Relaxed structures: Sc2HfInC

In Sc2HfInC, a fraction x of the In atoms was replaced by Al. Every composition used one cell of 10 atoms with 2 of these sites, and the atoms and the lattice relaxed.

Sc2HfInC (P4/mmm), relaxed in SCAN+rVV10 (VASP):
{"group": "P4/mmm", "cell": {"a": 4.501, "c": 4.478}, "sites": [["C", "1b", 0, 0, 0.5], ["Hf", "1a", 0, 0, 0], ["In", "1c", 0.5, 0.5, 0], ["Sc", "2e", 0, 0.5, 0.5]]}

Sc4Hf2AlInC2 (I4/mmm), relaxed in PBEsol (our DFT code):
{"group": "I4/mmm", "cell": {"a": 6.302, "c": 8.941}, "sites": [["Al", "2b", 0, 0, 0.5], ["C", "4d", 0, 0.5, 0.25], ["Hf", "4c", 0, 0.5, 0], ["In", "2a", 0, 0, 0], ["Sc", "8f", 0.25, 0.25, 0.25]]}

Sc4Hf2AlInC2 (I4/mmm), relaxed in SCAN+rVV10 (VASP):
{"group": "I4/mmm", "cell": {"a": 6.336, "c": 8.932}, "sites": [["Al", "2a", 0, 0, 0], ["C", "4d", 0, 0.5, 0.25], ["Hf", "4c", 0, 0.5, 0], ["In", "2b", 0, 0, 0.5], ["Sc", "8f", 0.25, 0.25, 0.25]]}

Sc4Hf2AlInC2 (I4/mmm), relaxed in HISS+SOC (our DFT code):
{"group": "I4/mmm", "cell": {"a": 6.336, "c": 8.982}, "sites": [["Al", "2b", 0, 0, 0.5], ["C", "4d", 0, 0.5, 0.25], ["Hf", "4c", 0, 0.5, 0], ["In", "2a", 0, 0, 0], ["Sc", "8f", 0.25, 0.25, 0.25]]}

Sc4Hf2AlInC2 (I4/mmm), relaxed in HSE06 (our DFT code):
{"group": "I4/mmm", "cell": {"a": 6.348, "c": 9.008}, "sites": [["Al", "2b", 0, 0, 0.5], ["C", "4d", 0, 0.5, 0.25], ["Hf", "4c", 0, 0.5, 0], ["In", "2a", 0, 0, 0], ["Sc", "8f", 0.25, 0.25, 0.25]]}

Sc2HfAlC (P4/mmm), relaxed in SCAN+rVV10 (VASP):
{"group": "P4/mmm", "cell": {"a": 4.459, "c": 4.454}, "sites": [["Al", "1c", 0.5, 0.5, 0], ["C", "1b", 0, 0, 0.5], ["Hf", "1a", 0, 0, 0], ["Sc", "2e", 0, 0.5, 0.5]]}

Sc2HfAlC (P4/mmm), relaxed in HISS+SOC (our DFT code):
{"group": "P4/mmm", "cell": {"a": 4.453, "c": 4.476}, "sites": [["Al", "1c", 0.5, 0.5, 0], ["C", "1b", 0, 0, 0.5], ["Hf", "1a", 0, 0, 0], ["Sc", "2e", 0, 0.5, 0.5]]}

Sc2HfAlC (P4/mmm), relaxed in HSE06 (our DFT code):
{"group": "P4/mmm", "cell": {"a": 4.46, "c": 4.489}, "sites": [["Al", "1c", 0.5, 0.5, 0], ["C", "1b", 0, 0, 0.5], ["Hf", "1a", 0, 0, 0], ["Sc", "2e", 0, 0.5, 0.5]]}
